Relaxed structures: W3Se5Te

In W3Se5Te, a fraction x of the Se atoms was replaced by S. Every composition used one cell of 9 atoms with 5 of these sites, and the atoms and the lattice relaxed.

W3Se5Te (Cm), relaxed in r2SCAN+D3(BJ) (VASP):
{"group": "Cm", "cell": {"a": 13.498, "b": 3.341, "c": 10.226, "beta": 122.92}, "sites": [["Se", "2a", 0.002, 0, 0.7511], ["Se", "2a", 0.1164, 0, 0.475], ["Se", "2a", 0.1634, 0.5, 0.0835], ["Se", "2a", 0.2776, 0.5, 0.7995], ["Se", "2a", 0.3364, 0, 0.4186], ["Te", "2a", 0.4312, 0, 0.1405], ["W", "2a", 0.1144, 0, 0.2262], ["W", "2a", 0.2811, 0.5, 0.5553], ["W", "2a", 0.443, 0, 0.884]]}

W3Se4STe (Cm), relaxed in rev-vdW-DF2 (VASP):
{"group": "Cm", "cell": {"a": 13.356, "b": 3.323, "c": 10.306, "beta": 124.01}, "sites": [["S", "2a", 0.1589, 0.5, 0.0921], ["Se", "2a", 0.0116, 0, 0.7602], ["Se", "2a", 0.1135, 0, 0.4695], ["Se", "2a", 0.2744, 0.5, 0.7938], ["Se", "2a", 0.3419, 0, 0.4194], ["Te", "2a", 0.4222, 0, 0.1339], ["W", "2a", 0.1125, 0, 0.2222], ["W", "2a", 0.2839, 0.5, 0.5547], ["W", "2a", 0.4463, 0, 0.8878]]}

W3Se2S3Te (Cm), relaxed in r2SCAN+D3(BJ) (VASP):
{"group": "Cm", "cell": {"a": 13.188, "b": 3.275, "c": 10.103, "beta": 123.8}, "sites": [["S", "2a", 0.1598, 0.5, 0.093], ["S", "2a", 0.2876, 0.5, 0.7938], ["S", "2a", 0.3298, 0, 0.4198], ["Se", "2a", 0.0137, 0, 0.7548], ["Se", "2a", 0.1121, 0, 0.4753], ["Te", "2a", 0.4198, 0, 0.1324], ["W", "2a", 0.1124, 0, 0.2253], ["W", "2a", 0.2835, 0.5, 0.5545], ["W", "2a", 0.4466, 0, 0.8847]]}

W3Se2S3Te (Cm), relaxed in rev-vdW-DF2 (VASP):
{"group": "Cm", "cell": {"a": 13.194, "b": 3.278, "c": 10.107, "beta": 123.79}, "sites": [["S", "2a", 0.1691, 0.5, 0.5805], ["S", "2a", 0.2134, 0, 0.2059], ["S", "2a", 0.3391, 0, 0.9073], ["Se", "2a", 0.3893, 0.5, 0.5244], ["Se", "2a", 0.4848, 0.5, 0.2454], ["Te", "2a", 0.0816, 0.5, 0.8673], ["W", "2a", 0.0533, 0.5, 0.1152], ["W", "2a", 0.2164, 0, 0.4455], ["W", "2a", 0.3876, 0.5, 0.7748]]}

W3SeS4Te (Cm), relaxed in r2SCAN+D3(BJ) (VASP):
{"group": "Cm", "cell": {"a": 13.154, "b": 3.252, "c": 10.022, "beta": 123.74}, "sites": [["S", "2a", 0.1218, 0, 0.4735], ["S", "2a", 0.1581, 0.5, 0.0916], ["S", "2a", 0.2836, 0.5, 0.7925], ["S", "2a", 0.3317, 0, 0.4193], ["Se", "2a", 0.0115, 0, 0.7537], ["Te", "2a", 0.4201, 0, 0.1377], ["W", "2a", 0.1131, 0, 0.2282], ["W", "2a", 0.2816, 0.5, 0.5524], ["W", "2a", 0.4439, 0, 0.8848]]}

W3SeS4Te (Cm), relaxed in rev-vdW-DF2 (VASP):
{"group": "Cm", "cell": {"a": 13.152, "b": 3.255, "c": 10.016, "beta": 123.7}, "sites": [["S", "2a", 0.1207, 0, 0.4738], ["S", "2a", 0.1593, 0.5, 0.091], ["S", "2a", 0.2824, 0.5, 0.793], ["S", "2a", 0.3327, 0, 0.4189], ["Se", "2a", 0.0129, 0, 0.7533], ["Te", "2a", 0.4188, 0, 0.1384], ["W", "2a", 0.1132, 0, 0.2279], ["W", "2a", 0.2815, 0.5, 0.5524], ["W", "2a", 0.4439, 0, 0.8849]]}

W3S5Te (Cm), relaxed in r2SCAN+D3(BJ) (VASP):
{"group": "Cm", "cell": {"a": 13.074, "b": 3.231, "c": 9.939, "beta": 123.55}, "sites": [["S", "2a", 0.0015, 0, 0.7548], ["S", "2a", 0.1227, 0, 0.4737], ["S", "2a", 0.1594, 0.5, 0.0868], ["S", "2a", 0.2813, 0.5, 0.7936], ["S", "2a", 0.3356, 0, 0.421], ["Te", "2a", 0.4224, 0, 0.1393], ["W", "2a", 0.1158, 0, 0.2276], ["W", "2a", 0.2836, 0.5, 0.5547], ["W", "2a", 0.4432, 0, 0.8822]]}

W3S5Te (Cm), relaxed in rev-vdW-DF2 (VASP):
{"group": "Cm", "cell": {"a": 13.08, "b": 3.234, "c": 9.936, "beta": 123.51}, "sites": [["S", "2a", 0.0024, 0, 0.7544], ["S", "2a", 0.1216, 0, 0.474], ["S", "2a", 0.1605, 0.5, 0.0862], ["S", "2a", 0.2802, 0.5, 0.7942], ["S", "2a", 0.3366, 0, 0.4206], ["Te", "2a", 0.4212, 0, 0.14], ["W", "2a", 0.1159, 0, 0.2274], ["W", "2a", 0.2836, 0.5, 0.5547], ["W", "2a", 0.4432, 0, 0.8823]]}
